Crystal record: LiAuSi2 (P-6m2)

LiAuSi2 was modelled from LiAuC2 (P-6m2) by replacing C by Si.

r2SCAN: meta-GGA DFT (our DFT code), gave the structure
HSE06: hybrid DFT (our DFT code), relaxed for itself
PBEsol: plane-wave DFT (VASP), relaxed for itself
mBJ+SOC: DFT with a model potential (VASP), at the r2SCAN geometry

Computing times, on virtual CPUs of a shared AMD EPYC server
Method | k-points | One run
r2SCAN (our DFT code) | 8×8×5 | 23 s on 1 CPU
r2SCAN (GPAW) | 8×8×5 | not given
PBEsol (VASP) | 8×8×5 | not given
mBJ+SOC (VASP) | 8×8×5 | not given
HSE06 (our DFT code) | 4×4×3 | 28 s on 1 CPU
One run is the wall time to compute the 4-atom cell from scratch, at fixed geometry with those k-points, plus any analysis of its bands, orbitals and charges, which differs between methods. Semilocal runs correct the energies, forces and stresses of HSE06 (our DFT code) for a coarse k-mesh, and a single run's time leaves them out.

A machine-learned potential finds that this structure, once disturbed, distorts and gains at least 613 meV per atom. The HSE06 k-mesh is coarse, which can put its gap about 0.1 eV off.

The crystal is hexagonal (P-6m2). Its primitive cell in POSCAR format:
LiAuSi2
1.0
4.6345 0 0
-2.3173 4.0136 0
0 0 6.6963
Li Si Au
1 2 1
Direct
0 0 0
0.3333 0.6667 0.1538
0.3333 0.6667 0.8462
0.3333 0.6667 0.5

Li has 6 Si at 2.87 Å.

Property | r2SCAN | HSE06 | PBEsol | mBJ+SOC
Band gap (eV) | 0.00 | 0.29 | 0.00 | 0.18
Formation energy (eV/atom) | 0.509 | 0.511 | 0.582 | n/a
Volume per atom (Å³) | 31.14 | 31.74 | 29.24 | n/a
Highest TO phonon at Γ (cm⁻¹) | 719 | n/a | 672 | n/a

It has no band gap in r2SCAN. LDA in the program Quantum ESPRESSO disagrees on the volume per atom, giving 26.59 Å³.

At 0 K, r2SCAN finds no imaginary vibration at the zone centre, though PBEsol finds it unstable against strain. In r2SCAN it is unstable against its elements.